Computed properties of PdSe5SF2 (P1)

This crystal was modelled from NiS6F2 (P-1) by replacing 83.3% of the S by Se in an ordered pattern, then replacing Ni by Pd.

VASP relaxed the cell in r2SCAN+rVV10, with PBE PAW potentials (F, S, Se, Pd), a 520 eV cutoff, Gaussian smearing of 0.02 eV. That geometry also served for G0W0@r2SCAN (VASP). A copy was also relaxed with rev-vdW-DF2 (VASP).

Computing times, on virtual CPUs of a shared Intel Xeon server
Method | k-points | One run
r2SCAN+rVV10 (VASP) | 7×4×4 | 4.3 min on 8 CPUs
rev-vdW-DF2 (VASP) | 7×4×4 | 4.2 min on 16 CPUs
HSE06 (VASP) | 4×2×2 | 4.1 min on 8 CPUs
G0W0@r2SCAN (VASP) | 4×2×2 | 56 min on 16 CPUs
evGW@r2SCAN (VASP) | 4×2×2 | 34 min on 16 CPUs
One run is the wall time to compute the 9-atom cell from scratch, at fixed geometry with those k-points, plus any analysis of its bands, orbitals and charges, which differs between methods.

The cell's proportions changed by 31% as it relaxed. The G0W0@r2SCAN k-mesh misses a band edge, which was reached by a step of 0.22 eV along the r2SCAN+rVV10 bands. The formation energy's elemental references include the S8 molecule.

The crystal is triclinic (P1). Its primitive cell in fractional coordinates:
a, b, c = 4.308, 6.981, 7.62 Å; α, β, γ = 68.28°, 72.76°, 97.63°
F 0.1095 0.7988 0.8756
F 0.9005 0.1948 0.1234
Se 0.1626 0.5019 0.2079
Se 0.8329 0.4889 0.8026
Se 0.2318 0.8293 0.2543
Se 0.7795 0.1746 0.7362
Se 0.7086 0.7262 0.5461
S 0.2699 0.2867 0.4572
Pd 0.0046 0.9987 0.9968

Method | Band gap (eV) | Formation energy (eV/atom) | Volume per atom (Å³) | Harmonic-mean electron mass (m_e)
r2SCAN+rVV10 | 0.99 | −0.513 | 21.73 | n/a
G0W0@r2SCAN | 1.93 | n/a | n/a | n/a
rev-vdW-DF2 | 0.57 | −0.471 | 21.51 | 0.775

In r2SCAN+rVV10 the gap is indirect; the valence edge is mainly Se p; the conduction edge is mainly Pd d and Se p. evGW@r2SCAN tends to overestimate gaps. The self-consistent evGW@r2SCAN in the program VASP gives a band gap of 2.19 eV.